Relaxed structures: NiCuAl3

Films of NiCuAl3 with (11-20) faces were cut to different thicknesses. Each has the bulk's composition, and bare surfaces. The in-plane lattice was held at the bulk's, and all atoms relaxed.

The (11-20) surface of NiCuAl3 (P3m1), 4.1 Å film, relaxed in PBEsol (GPAW):
10
Lattice="4.8908 0 0 0 7.0458 0 0 0 15.0312" pbc="T T F"
Al 4.823 3.57 6.405
Cu 0.717 1.138 6.471
Al 1.749 5.87 6.518
Al 3.175 1.117 6.587
Ni 4.208 5.92 6.616
Ni 4.208 2.397 8.415
Al 3.175 4.64 8.444
Al 1.749 2.347 8.513
Al 4.823 0.047 8.626
Cu 0.717 4.661 8.56

The (11-20) surface of NiCuAl3 (P3m1), 6.1 Å film, relaxed in PBEsol (GPAW):
15
Lattice="4.8908 0 0 0 7.0458 0 0 0 17.0623" pbc="T T F"
Al 4.721 3.554 6.428
Al 1.763 5.854 6.441
Cu 0.728 1.173 6.517
Al 3.186 1.097 6.564
Ni 4.222 5.888 6.599
Al 4.864 0.018 8.531
Al 1.773 2.368 8.531
Ni 4.209 2.405 8.531
Cu 0.743 4.657 8.531
Al 3.188 4.741 8.531
Al 3.186 1.097 10.498
Cu 0.728 1.173 10.545
Ni 4.222 5.888 10.463
Al 4.721 3.554 10.634
Al 1.763 5.854 10.621

The (11-20) surface of NiCuAl3 (P3m1), 8.1 Å film, relaxed in PBEsol (GPAW):
20
Lattice="4.8908 0 0 0 7.0458 0 0 0 19.0935" pbc="T T F"
Al 4.735 3.551 6.415
Al 1.758 5.854 6.449
Al 3.192 1.106 6.495
Cu 0.721 1.157 6.504
Ni 4.222 5.89 6.586
Al 4.772 0.016 8.531
Al 1.783 2.351 8.468
Al 3.194 4.717 8.506
Ni 4.22 2.38 8.551
Cu 0.75 4.684 8.56
Cu 0.75 1.161 10.533
Ni 4.22 5.902 10.543
Al 3.194 1.194 10.588
Al 4.772 3.539 10.563
Al 1.783 5.874 10.626
Ni 4.222 2.367 12.508
Al 1.758 2.331 12.645
Al 3.192 4.629 12.599
Cu 0.721 4.68 12.589
Al 4.735 0.028 12.679
